Relaxed structures: Mg3ZnO4

Shear strain was applied to Mg3ZnO4 between [001] and [100]. The strain is the decrease of the right angle between them, in hundredths of a radian. Indices refer to the conventional cell of the ordered crystal (Pmmm). On the cubic axes of the simpler crystal in which Mg and Zn aren't told apart, [001] is of the type <110> and [100] is of the type <110>. Only the atoms relaxed in the strained cells.

Mg3ZnO4 (Pmmm), relaxed in PBE (VASP):
{"group": "Pmmm", "cell": {"a": 3.024, "b": 4.268, "c": 6.038}, "sites": [["Mg", "1c", 0, 0, 0.5], ["Mg", "2t", 0.5, 0.5, 0.2502], ["O", "1e", 0, 0.5, 0], ["O", "1g", 0, 0.5, 0.5], ["O", "2s", 0.5, 0, 0.2568], ["Zn", "1a", 0, 0, 0]]}

Mg3ZnO4 (Pmmm), +1.12% shear strain between [001] and [100], relaxed in PBE (VASP):
{"group": "P2/m", "cell": {"a": 3.024, "b": 4.268, "c": 6.038, "beta": 90.64}, "sites": [["Mg", "1c", 0, 0, 0.5], ["Mg", "2n", 0.4996, 0.5, 0.2502], ["O", "1b", 0, 0.5, 0], ["O", "1f", 0, 0.5, 0.5], ["O", "2m", 0.4979, 0, 0.2568], ["Zn", "1a", 0, 0, 0]]}

Mg3ZnO4 (Pmmm), +2.25% shear strain between [001] and [100], relaxed in PBE (VASP):
{"group": "P2/m", "cell": {"a": 3.024, "b": 4.268, "c": 6.039, "beta": 91.29}, "sites": [["Mg", "1c", 0, 0, 0.5], ["Mg", "2n", 0.4992, 0.5, 0.2502], ["O", "1b", 0, 0.5, 0], ["O", "1f", 0, 0.5, 0.5], ["O", "2m", 0.4959, 0, 0.2569], ["Zn", "1a", 0, 0, 0]]}

Mg3ZnO4 (Pmmm), +3.38% shear strain between [001] and [100], relaxed in PBE (VASP):
{"group": "P2/m", "cell": {"a": 3.024, "b": 4.268, "c": 6.039, "beta": 91.94}, "sites": [["Mg", "1c", 0, 0, 0.5], ["Mg", "2n", 0.4987, 0.5, 0.2502], ["O", "1b", 0, 0.5, 0], ["O", "1f", 0, 0.5, 0.5], ["O", "2m", 0.4938, 0, 0.257], ["Zn", "1a", 0, 0, 0]]}
